Relaxed structures: Mg3ZnSe4

In Mg3ZnSe4, every Zn atom was replaced by Cd or Hg. Each began in the structure of Mg3ZnSe4, and the atoms and the lattice relaxed within its symmetry.

Mg3ZnSe4 (R-3m), relaxed in BEEF-vdW (VASP):
{"group": "R-3m", "cell": {"a": 3.892, "c": 38.11}, "sites": [["Mg", "3b", 0, 0, 0.5], ["Mg", "6c", 0, 0, 0.2505], ["Se", "6c", 0, 0, 0.1247], ["Se", "6c", 0, 0, 0.3738], ["Zn", "3a", 0, 0, 0]]}

Mg3CdSe4 (R-3m), relaxed in BEEF-vdW (VASP):
{"group": "R-3m", "cell": {"a": 3.957, "c": 38.845}, "sites": [["Cd", "3a", 0, 0, 0], ["Mg", "3b", 0, 0, 0.5], ["Mg", "6c", 0, 0, 0.2483], ["Se", "6c", 0, 0, 0.1259], ["Se", "6c", 0, 0, 0.3781]]}

Mg3CdSe4 (R-3m), relaxed in r2SCAN (VASP):
{"group": "R-3m", "cell": {"a": 3.906, "c": 38.321}, "sites": [["Cd", "3a", 0, 0, 0], ["Mg", "3b", 0, 0, 0.5], ["Mg", "6c", 0, 0, 0.2485], ["Se", "6c", 0, 0, 0.1258], ["Se", "6c", 0, 0, 0.3777]]}

Mg3HgSe4 (R-3m), unstable to distortion according to a learned potential, relaxed in BEEF-vdW (VASP):
{"group": "R-3m", "cell": {"a": 3.976, "c": 39.123}, "sites": [["Hg", "3a", 0, 0, 0], ["Mg", "3b", 0, 0, 0.5], ["Mg", "6c", 0, 0, 0.2476], ["Se", "6c", 0, 0, 0.1263], ["Se", "6c", 0, 0, 0.3796]]}

Mg3CdSe4 (R-3m), held on the lattice of Mg3ZnSe4, relaxed in BEEF-vdW (VASP):
{"group": "R-3m", "cell": {"a": 3.892, "c": 38.113}, "sites": [["Cd", "3a", 0, 0, 0], ["Mg", "3b", 0, 0, 0.5], ["Mg", "6c", 0, 0, 0.2482], ["Se", "6c", 0, 0, 0.1259], ["Se", "6c", 0, 0, 0.3783]]}

Mg3CdSe4 (R-3m), held on the lattice of Mg3ZnSe4, relaxed in r2SCAN (VASP):
{"group": "R-3m", "cell": {"a": 3.84, "c": 37.602}, "sites": [["Cd", "3a", 0, 0, 0], ["Mg", "3b", 0, 0, 0.5], ["Mg", "6c", 0, 0, 0.2483], ["Se", "6c", 0, 0, 0.1258], ["Se", "6c", 0, 0, 0.3779]]}
